Relaxed structures: Be2SnSiAs4

In Be2SnSiAs4, a fraction x of the As atoms was replaced by Sb. Every composition used one cell of 8 atoms with 4 of these sites, and the atoms and the lattice relaxed.

Be2SnSiAs4 (I-4), relaxed in PBEsol (VASP):
{"group": "I-4", "cell": {"a": 5.455, "c": 10.948}, "sites": [["As", "8g", 0.2128, 0.2298, 0.8677], ["Be", "2a", 0, 0, 0], ["Be", "2d", 0, 0.5, 0.75], ["Si", "2c", 0, 0.5, 0.25], ["Sn", "2b", 0, 0, 0.5]]}

Be2SnSiAs4 (I-4), relaxed in MS1 (VASP):
{"group": "I-4", "cell": {"a": 5.481, "c": 11.001}, "sites": [["As", "8g", 0.2151, 0.2297, 0.8679], ["Be", "2a", 0, 0, 0], ["Be", "2d", 0, 0.5, 0.75], ["Si", "2c", 0, 0.5, 0.25], ["Sn", "2b", 0, 0, 0.5]]}

Be2SnSiAs4 (I-4), relaxed in PBEsol0 (VASP):
{"group": "I-4", "cell": {"a": 5.421, "c": 10.868}, "sites": [["As", "8g", 0.216, 0.2304, 0.868], ["Be", "2a", 0, 0, 0], ["Be", "2d", 0, 0.5, 0.75], ["Si", "2c", 0, 0.5, 0.25], ["Sn", "2b", 0, 0, 0.5]]}

Be2SnSiSbAs3 (P1), relaxed in PBEsol (VASP):
8
Lattice="-2.7839 2.7761 5.5728 2.7848 -2.8002 5.5852 2.7856 2.8019 -5.5847" pbc="T T T"
As 1.194 1.29 -1.48
Be 5.488 0.079 -0.069
Sn 2.852 2.712 -0.042
As 4.287 1.166 1.48
Si -0.059 2.707 2.824
Be 2.87 0.066 2.852
As 1.579 1.497 4.109
Sb -1.497 1.609 7.04

Be2SnSiSbAs3 (P1), relaxed in HSE06 (VASP):
8
Lattice="-2.7871 2.7786 5.5787 2.7873 -2.8021 5.5905 2.7889 2.8039 -5.5904" pbc="T T T"
As 1.213 1.291 -1.477
Be 5.496 0.076 -0.066
Sn 2.854 2.717 -0.043
As 4.287 1.189 1.478
Si -0.058 2.711 2.828
Be 2.871 0.063 2.85
As 1.565 1.496 4.115
Sb -1.496 1.593 7.045

Be2SnSiSb2As2 (P1), relaxed in PBEsol (VASP):
8
Lattice="-2.8548 2.8328 5.6829 2.8333 -2.8589 5.6852 2.8542 2.8584 -5.6958" pbc="T T T"
Sb 1.204 1.325 -1.499
As 4.364 1.196 1.5
Be 2.853 0.157 2.837
Si 0.011 2.693 2.835
As 1.624 1.522 4.177
Sn 0.142 -0.024 5.684
Be 2.664 2.83 5.673
Sb -1.542 1.617 7.166

Be2SnSiSb2As2 (P1), relaxed in MS1 (VASP):
8
Lattice="-2.8704 2.8439 5.7066 2.8497 -2.8802 5.7145 2.8696 2.8795 -5.7247" pbc="T T T"
Sb 1.223 1.336 -1.502
As 4.389 1.213 1.504
Si 0.011 2.706 2.846
Be 2.869 0.154 2.851
As 1.619 1.527 4.195
Sn 0.143 -0.027 5.71
Be 2.681 2.839 5.697
Sb -1.55 1.606 7.195

Be2SnSiSb2As2 (P1), relaxed in HSE06 (VASP):
8
Lattice="-2.8588 2.8374 5.6881 2.8373 -2.8627 5.69 2.8577 2.8616 -5.7007" pbc="T T T"
Sb 1.221 1.327 -1.497
As 4.37 1.217 1.497
Be 2.858 0.154 2.84
Si 0.011 2.699 2.838
As 1.608 1.52 4.183
Sn 0.138 -0.022 5.69
Be 2.672 2.832 5.677
Sb -1.543 1.607 7.172

Be2SnSiSb2As2 (P1), relaxed in PBEsol0 (VASP):
8
Lattice="-2.8376 2.8171 5.6451 2.8159 -2.8402 5.6457 2.8367 2.8392 -5.6565" pbc="T T T"
Sb 1.213 1.319 -1.484
As 4.336 1.209 1.484
Be 2.836 0.154 2.818
Si 0.011 2.678 2.817
As 1.595 1.507 4.153
Sn 0.138 -0.021 5.646
Be 2.651 2.813 5.634
Sb -1.53 1.594 7.116

Be2SnSiSb3As (P1), relaxed in PBEsol (VASP):
8
Lattice="-2.8878 2.9032 5.8051 2.9114 -2.9003 5.8154 2.8889 2.9014 -5.8037" pbc="T T T"
As 1.239 1.346 -1.531
Be 0.087 0.087 -0.072
Sn 2.815 2.827 -0.034
Sb 4.458 1.219 1.53
Be 2.986 -0.091 2.979
Si -0.08 2.973 2.951
Sb 1.661 1.557 4.296
Sb -1.528 1.697 7.339

Be2SnSiSb3As (P1), relaxed in HSE06 (VASP):
8
Lattice="-2.8934 2.908 5.8119 2.9161 -2.9052 5.8217 2.8943 2.9061 -5.8105" pbc="T T T"
As 1.26 1.351 -1.53
Be 0.085 0.088 -0.07
Sn 2.822 2.834 -0.035
Sb 4.463 1.237 1.53
Be 2.989 -0.092 2.978
Si -0.08 2.977 2.955
Sb 1.65 1.559 4.304
Sb -1.532 1.682 7.344

Be2SnSiSb4 (I-4), relaxed in PBEsol (VASP):
{"group": "I-4", "cell": {"a": 5.914, "c": 11.866}, "sites": [["Be", "2a", 0, 0, 0], ["Be", "2d", 0, 0.5, 0.75], ["Sb", "8g", 0.2113, 0.2332, 0.869], ["Si", "2c", 0, 0.5, 0.25], ["Sn", "2b", 0, 0, 0.5]]}

Be2SnSiSb4 (I-4), relaxed in MS1 (VASP):
{"group": "I-4", "cell": {"a": 5.95, "c": 11.938}, "sites": [["Be", "2a", 0, 0, 0], ["Be", "2d", 0, 0.5, 0.75], ["Sb", "8g", 0.2139, 0.2335, 0.8693], ["Si", "2c", 0, 0.5, 0.25], ["Sn", "2b", 0, 0, 0.5]]}

Be2SnSiSb4 (I-4), relaxed in HSE06 (VASP):
{"group": "I-4", "cell": {"a": 5.927, "c": 11.882}, "sites": [["Be", "2a", 0, 0, 0], ["Be", "2d", 0, 0.5, 0.75], ["Sb", "8g", 0.2142, 0.2335, 0.8692], ["Si", "2c", 0, 0.5, 0.25], ["Sn", "2b", 0, 0, 0.5]]}

Be2SnSiSb4 (I-4), relaxed in PBEsol0 (VASP):
{"group": "I-4", "cell": {"a": 5.879, "c": 11.783}, "sites": [["Be", "2a", 0, 0, 0], ["Be", "2d", 0, 0.5, 0.75], ["Sb", "8g", 0.2144, 0.2338, 0.8693], ["Si", "2c", 0, 0.5, 0.25], ["Sn", "2b", 0, 0, 0.5]]}
